Relaxed structures: LaYAl2O6

In LaYAl2O6, one La atom in 4 was replaced by Ba or Hf. All runs used one cell of 40 atoms, in which the atoms and the lattice relaxed.

Ba substituting for La in LaYAl2O6 (R32), 1 in 4, spin-polarized, relaxed in PBE (VASP):
{"group": "R32", "cell": {"a": 10.767, "c": 13.06}, "sites": [["Al", "6c", 0, 0, 0.2509], ["Al", "18f", 0.0011, 0.5, 0.2499], ["Ba", "3a", 0, 0, 0], ["La", "9d", 0, 0.5016, 0], ["O", "9d", 0, 0.275, 0], ["O", "9d", 0, 0.7621, 0], ["O", "9e", 0, 0.2133, 0.5], ["O", "9e", 0, 0.7157, 0.5], ["O", "18f", 0.0492, 0.171, 0.1711], ["O", "18f", 0.0588, 0.8938, 0.6652], ["Y", "3b", 0, 0, 0.5], ["Y", "9e", 0, 0.5002, 0.5]]}

Hf substituting for La in LaYAl2O6 (R32), 1 in 4, spin-polarized, relaxed in PBE (VASP):
{"group": "R32", "cell": {"a": 10.667, "c": 12.94}, "sites": [["Al", "6c", 0, 0, 0.2478], ["Al", "18f", 0.0034, 0.5007, 0.7495], ["Hf", "3a", 0, 0, 0], ["La", "9d", 0, 0.4983, 0], ["O", "9d", 0, 0.2773, 0], ["O", "9d", 0, 0.7963, 0], ["O", "9e", 0, 0.2164, 0.5], ["O", "9e", 0, 0.7122, 0.5], ["O", "18f", 0.0456, 0.1619, 0.1623], ["O", "18f", 0.0596, 0.8898, 0.6684], ["Y", "3b", 0, 0, 0.5], ["Y", "9e", 0, 0.4981, 0.5]]}
